Relaxed structures: SnSi4C5

In SnSi4C5, a fraction x of the Sn atoms was replaced by Ge. Every composition used one cell of 20 atoms with 2 of these sites, and the atoms and the lattice relaxed.

SnSi4C5 (Cm), relaxed in PBEsol (GPAW):
{"group": "Cm", "cell": {"a": 5.502, "b": 3.177, "c": 13.207, "beta": 97.98}, "sites": [["C", "2a", 0.0029, 0, 0.0086], ["C", "2a", 0.1065, 0.5, 0.8199], ["C", "2a", 0.1309, 0, 0.3925], ["C", "2a", 0.3608, 0.5, 0.5823], ["C", "2a", 0.4, 0, 0.2], ["Si", "2a", 0.0511, 0, 0.1532], ["Si", "2a", 0.1538, 0.5, 0.9616], ["Si", "2a", 0.1791, 0, 0.5372], ["Si", "2a", 0.4484, 0, 0.3451], ["Sn", "2a", 0.4165, 0.5, 0.7496]]}
